Relaxed structures: Mg2La3Ga9

One point defect at a time was put into Mg2La3Ga9: Ga vacancy (12-fold site); Mg-on-Ga antisite (3-fold site). The perfect cell has 28 atoms. Its lattice was held, and the atoms relaxed.

Mg2La3Ga9 (C2/m), relaxed in r2SCAN:
{"group": "C2/m", "cell": {"a": 14.174, "b": 10.034, "c": 4.349, "beta": 107.87}, "sites": [["Ga", "2b", 0, 0.5, 0], ["Ga", "8j", 0.145, 0.2721, 0.1451], ["Ga", "8j", 0.1654, 0.1312, 0.6655], ["La", "2a", 0, 0, 0], ["La", "4i", 0.1899, 0.5, 0.6902], ["Mg", "4h", 0, 0.2903, 0.5]]}

Mg2La3Ga9 (C2/m), relaxed in PBEsol:
{"group": "C2/m", "cell": {"a": 14.004, "b": 9.938, "c": 4.325, "beta": 107.99}, "sites": [["Ga", "2b", 0, 0.5, 0], ["Ga", "8j", 0.145, 0.2727, 0.145], ["Ga", "8j", 0.1656, 0.1305, 0.6657], ["La", "2a", 0, 0, 0], ["La", "4i", 0.1902, 0.5, 0.6905], ["Mg", "4h", 0, 0.2908, 0.5]]}

A neutral Ga vacancy (12-fold site) in Mg2La3Ga9 (C2/m), 28-atom cell, relaxed in r2SCAN:
{"group": "C2/m", "cell": {"a": 14.174, "b": 10.034, "c": 8.697, "beta": 107.87}, "sites": [["Ga", "2b", 0, 0.5, 0], ["Ga", "8j", 0.146, 0.2723, 0.0731], ["Ga", "8j", 0.1488, 0.2748, 0.5739], ["Ga", "8j", 0.1621, 0.1313, 0.3314], ["Ga", "8j", 0.1635, 0.1318, 0.8311], ["La", "2a", 0, 0, 0], ["La", "2c", 0, 0, 0.5], ["La", "4i", 0.1933, 0.5, 0.3452], ["La", "4i", 0.1935, 0.5, 0.8484], ["Mg", "8j", 0.0004, 0.2927, 0.7449]]}

A neutral Ga vacancy (12-fold site) in Mg2La3Ga9 (C2/m), 28-atom cell, relaxed in PBEsol:
{"group": "C2/m", "cell": {"a": 14.004, "b": 9.938, "c": 8.649, "beta": 107.99}, "sites": [["Ga", "2b", 0, 0.5, 0], ["Ga", "8j", 0.1449, 0.2742, 0.0726], ["Ga", "8j", 0.1499, 0.2762, 0.5744], ["Ga", "8j", 0.1608, 0.1312, 0.3307], ["Ga", "8j", 0.1626, 0.1321, 0.8308], ["La", "2a", 0, 0, 0], ["La", "2c", 0, 0, 0.5], ["La", "4i", 0.1955, 0.5, 0.3457], ["La", "4i", 0.196, 0.5, 0.8505], ["Mg", "8j", 0.0004, 0.2985, 0.7401]]}

A neutral Mg-on-Ga antisite (3-fold site) in Mg2La3Ga9 (C2/m), 28-atom cell, relaxed in r2SCAN:
28
Lattice="2.1743 5.0172 -6.7453 2.1743 -5.0172 -6.7453 -8.6972 0 0" pbc="T T T"
Ga -2.192 1.197 -11.34
Ga 2.197 1.229 -11.315
Ga -2.19 -1.372 -11.215
Ga 2.188 -1.346 -11.222
La -0.016 -0.057 -9.29
La -4.337 -0.03 -9.29
Ga -2.137 2.33 -8.881
Ga 2.133 2.319 -8.823
Ga 2.185 -2.314 -8.708
Ga -2.186 -2.293 -8.586
Ga 2.17 0.298 -6.8
Mg -4.213 2.11 -6.784
Mg -0.123 2.123 -6.787
Mg -4.508 -2.102 -6.711
Mg 0.162 -2.095 -6.709
Ga -2.177 -0.26 -6.693
La -6.519 4.989 -6.743
La -2.177 4.998 -6.749
Ga -6.533 2.297 -4.818
Ga -2.164 2.319 -4.77
Ga -6.507 -2.363 -4.67
Mg -2.187 -2.31 -4.705
La -4.386 0.103 -4.205
La 0.038 0.064 -4.204
Ga -2.178 1.369 -2.262
Ga -6.525 -1.297 -2.202
Ga -2.178 -1.197 -2.155
Ga -6.52 1.324 -2.231

A neutral Mg-on-Ga antisite (3-fold site) in Mg2La3Ga9 (C2/m), 28-atom cell, relaxed in PBEsol:
28
Lattice="2.1623 4.9689 -6.6596 2.1623 -4.9689 -6.6596 -8.6491 0 0" pbc="T T T"
Ga -2.179 1.19 -11.191
Ga 2.185 1.217 -11.176
Ga -2.174 -1.362 -11.072
Ga 2.173 -1.334 -11.086
La -0.011 -0.057 -9.19
La -4.317 -0.026 -9.189
Ga -2.127 2.275 -8.721
Ga 2.123 2.277 -8.7
Ga 2.174 -2.265 -8.576
Ga -2.175 -2.249 -8.48
Ga 2.158 0.136 -6.694
Mg -4.271 2.078 -6.698
Mg -0.049 2.088 -6.701
La -6.483 4.948 -6.656
La -2.165 4.941 -6.668
Mg -4.432 -2.066 -6.628
Mg 0.108 -2.065 -6.629
Ga -2.162 -0.115 -6.616
Ga -6.496 2.261 -4.754
Mg -2.171 -2.266 -4.657
Ga -2.154 2.268 -4.746
Ga -6.474 -2.308 -4.64
La -4.36 0.098 -4.13
La 0.038 0.066 -4.13
Ga -6.487 -1.283 -2.181
Ga -6.484 1.313 -2.196
Ga -2.167 1.361 -2.235
Ga -2.165 -1.183 -2.127
